Relaxed structures: CaCl2

Biaxial strain was applied to a sheet of CaCl2 in its plane. Positive strain is tensile. Only the atoms relaxed in the strained cells.

A sheet of CaCl2, -1.2% biaxial strain in its plane, relaxed in r2SCAN (VASP):
3
Lattice="4.0484 0 0 -2.0242 3.506 0 0 0 16.0748" pbc="T T F"
Cl 2.024 1.169 6.606
Ca 0 0 8.037
Cl 0 2.337 9.469

A sheet of CaCl2, +1.2% biaxial strain in its plane, relaxed in r2SCAN (VASP):
3
Lattice="4.1467 0 0 -2.0734 3.5912 0 0 0 16.0748" pbc="T T F"
Cl 2.073 1.197 6.656
Ca 0 0 8.037
Cl 0 2.394 9.419

A sheet of CaCl2, +2.4% biaxial strain in its plane, relaxed in r2SCAN (VASP):
3
Lattice="4.1959 0 0 -2.098 3.6338 0 0 0 16.0748" pbc="T T F"
Cl 2.098 1.211 6.68
Ca 0 0 8.037
Cl 0 2.423 9.395
